Crystal record: TiMoP (Pmmn)

TiMoP was derived from TiVP (Pmmn) by replacing V by Mo.

Method
We optimised the atoms and lattice with plane-wave PBEsol in our DFT code, keeping the symmetry.

Computing times, on virtual CPUs of a shared AMD EPYC server
Method | k-points | One run
PBEsol (our DFT code) | 11×11×6 | 39 s on 1 CPU
MS-B86bl (VASP) | 11×11×6 | not given
r2SCAN (VASP) | 11×11×6 | not given
HSE06 (our DFT code) | 9×9×5 | 48 s on 4 CPUs
HSE03 (our DFT code) | 9×9×5 | 58 s on 4 CPUs
One run is the wall time to compute the 6-atom cell from scratch, at fixed geometry with those k-points, plus any analysis of its bands, orbitals and charges, which differs between methods.

The formation energy's elemental references include orthorhombic P. The plasma energy is the unscreened one, from the bands' slopes on the Fermi surface, which was sampled on a fine grid of its own, and not on the k-mesh. It is not the plasmon's energy, which is shifted by transitions between bands. Among metals that have been measured, Drude fits to optical data mostly come within 10% of such values for simple and noble metals. They are up to about 40% lower for transition metals and their compounds, and lower still for strongly correlated ones. The mean over directions is a root mean square. The resistivity is only the part that phonons cause in a perfect, ordered crystal, by the Boltzmann equation with harmonic phonons and no thermal expansion. In tests, half of 74 compounds measured 1.1 to 2 times r2SCAN's value, or 1.2 to 2.1 times PBEsol's, in part from their defects. A quarter measured more, carbides often several times as much, and a few about a third less than was computed. With a mean free path under about 3 nm a real metal's resistivity begins to saturate. That is left out, and may be why PBEsol puts titanium's and vanadium's about 25% high. The mean over directions is the inverse of the mean conductivity, and is near a polycrystal's value.

Structure
The crystal is orthorhombic (Pmmn). Its primitive cell in fractional coordinates:
a, b, c = 3.283, 3.938, 6.674 Å; α, β, γ = 90°, 90°, 90°
P 0 0 0.7809
P 0.5 0.5 0.2191
Ti 0 0 0.1478
Ti 0.5 0.5 0.8522
Mo 0 0.5 0.5043
Mo 0.5 0 0.4957

Properties
Formation energy (eV/atom): PBEsol gives −0.819
Volume per atom (Å³): PBEsol gives 14.38
Resistivity from phonons at 300 K (mean over directions), in μΩ cm: PBEsol gives 48.1
Drude plasma energy (mean over directions), in eV: PBEsol gives 4.09

It has no band gap in PBEsol, and the states at the Fermi level are mainly Ti d and Mo d. It has none in HSE06 or HSE03 either.

Stability
At 0 K, PBEsol finds no imaginary vibration in a supercell of 192 atoms. The machine-learned potential MACE-MPA-0 relaxes the crystal into a higher symmetry, or very nearly so.